Relaxed structures: BaCuSeF

Films of BaCuSeF with (100) faces were cut to different thicknesses. Each has the bulk's composition, and bare surfaces. The in-plane lattice was held at the bulk's, and all atoms relaxed.

BaCuSeF (P4/nmm), relaxed in HSE06:
{"group": "P4/nmm", "origin": 2, "cell": {"a": 4.24, "c": 9.2}, "sites": [["Ba", "2c", 0.25, 0.25, 0.67], ["Cu", "2a", 0.25, 0.75, 0], ["F", "2b", 0.25, 0.75, 0.5], ["Se", "2c", 0.25, 0.25, 0.1536]]}

The (100) surface of BaCuSeF (P4/nmm), 4.2 Å film, relaxed in HSE06:
8
Lattice="4.2396 0 0 0 9.1994 0 0 0 15.0831" pbc="T T F"
Se 0 0.974 6.038
F 2.12 5.12 6.604
Cu 2.12 9.197 6.776
Ba 0 6.341 7.262
Ba 2.12 2.859 7.822
Cu 0 0.002 8.307
F 0 4.079 8.479
Se 2.12 8.225 9.045

The (100) surface of BaCuSeF (P4/nmm), 4.2 Å film, relaxed in PBEsol:
8
Lattice="4.1662 0 0 0 9.0439 0 0 0 15.0831" pbc="T T F"
Se 0 0.951 6.008
F 2.083 4.987 6.584
Cu 2.083 0.022 6.841
Ba 0 6.243 7.182
Ba 2.083 2.801 7.901
Cu 0 9.022 8.242
F 0 4.056 8.499
Se 2.083 8.093 9.075

The (100) surface of BaCuSeF (P4/nmm), 4.2 Å film, relaxed in r2SCAN:
8
Lattice="4.2215 0 0 0 9.1716 0 0 0 15.0831" pbc="T T F"
Se 0 0.982 6.025
F 2.111 5.055 6.588
Cu 2.111 0.037 6.842
Ba 0 6.321 7.165
Ba 2.111 2.851 7.918
Cu 0 9.134 8.241
F 0 4.117 8.495
Se 2.111 8.189 9.058

The (100) surface of BaCuSeF (P4/nmm), 6.2 Å film, relaxed in HSE06:
12
Lattice="4.2396 0 0 0 9.1994 0 0 0 17.1662" pbc="T T F"
Se 0 0.99 6.322
F 2.12 4.871 6.359
Ba 0 6.225 6.496
Cu 2.12 0.102 7.021
Cu 0 0.313 8.583
Ba 2.12 3.123 8.583
F 0 4.574 8.583
Se 2.12 7.402 8.583
Cu 2.12 0.102 10.145
Ba 0 6.225 10.671
Se 0 0.99 10.844
F 2.12 4.871 10.807

The (100) surface of BaCuSeF (P4/nmm), 6.2 Å film, relaxed in PBEsol:
12
Lattice="4.1662 0 0 0 9.0439 0 0 0 17.1662" pbc="T T F"
Se 0 0.946 6.328
F 2.083 4.772 6.377
Ba 0 6.159 6.49
Cu 2.083 0.099 7.124
Cu 0 0.304 8.583
Ba 2.083 3.089 8.583
F 0 4.537 8.583
Se 2.083 7.235 8.583
Cu 2.083 0.099 10.042
Ba 0 6.159 10.676
Se 0 0.946 10.838
F 2.083 4.772 10.789

The (100) surface of BaCuSeF (P4/nmm), 6.2 Å film, relaxed in r2SCAN:
12
Lattice="4.2215 0 0 0 9.1716 0 0 0 17.1662" pbc="T T F"
Se 0 0.94 6.316
F 2.111 4.831 6.368
Ba 0 6.229 6.47
Cu 2.111 0.104 7.138
Cu 0 0.38 8.583
Ba 2.111 3.153 8.583
F 0 4.598 8.583
Se 2.111 7.332 8.583
Cu 2.111 0.104 10.028
Ba 0 6.229 10.696
Se 0 0.94 10.85
F 2.111 4.831 10.798

The (100) surface of BaCuSeF (P4/nmm), 8.3 Å film, relaxed in HSE06:
16
Lattice="4.2396 0 0 0 9.1994 0 0 0 19.2493" pbc="T T F"
F 2.12 5.132 6.24
Se 0 0.859 6.399
Ba 0 6.491 6.56
Cu 2.12 0.069 7.174
Ba 2.12 3.216 8.208
F 0 4.68 8.416
Cu 0 9.18 8.744
Se 2.12 7.47 8.845
Se 0 1.73 10.405
Cu 2.12 0.02 10.505
F 2.12 4.52 10.834
Ba 0 5.983 11.041
Cu 0 9.131 12.075
Ba 2.12 2.709 12.689
Se 2.12 8.34 12.85
F 0 4.067 13.01

The (100) surface of BaCuSeF (P4/nmm), 8.3 Å film, relaxed in PBEsol:
16
Lattice="4.1662 0 0 0 9.0439 0 0 0 19.2493" pbc="T T F"
F 2.083 5.05 6.249
Se 0 0.839 6.5
Ba 0 6.428 6.57
Cu 2.083 0.078 7.365
Ba 2.083 3.185 8.211
F 0 4.656 8.439
Cu 0 8.978 8.838
Se 2.083 7.276 8.884
Cu 2.083 0.066 10.411
Se 0 1.768 10.365
F 2.083 4.388 10.811
Ba 0 5.858 11.038
Cu 0 8.965 11.884
Ba 2.083 2.616 12.679
Se 2.083 8.205 12.75
F 0 3.994 13

The (100) surface of BaCuSeF (P4/nmm), 8.3 Å film, relaxed in r2SCAN:
16
Lattice="4.2215 0 0 0 9.1716 0 0 0 19.2493" pbc="T T F"
F 2.111 5.112 6.235
Se 0 0.848 6.459
Ba 0 6.5 6.54
Cu 2.111 0.082 7.314
Ba 2.111 3.235 8.21
F 0 4.71 8.43
Cu 0 9.169 8.805
Se 2.111 7.399 8.853
Cu 2.111 0.002 10.445
Se 0 1.772 10.396
F 2.111 4.462 10.819
Ba 0 5.936 11.039
Cu 0 9.089 11.935
Ba 2.111 2.671 12.71
Se 2.111 8.323 12.79
F 0 4.059 13.015
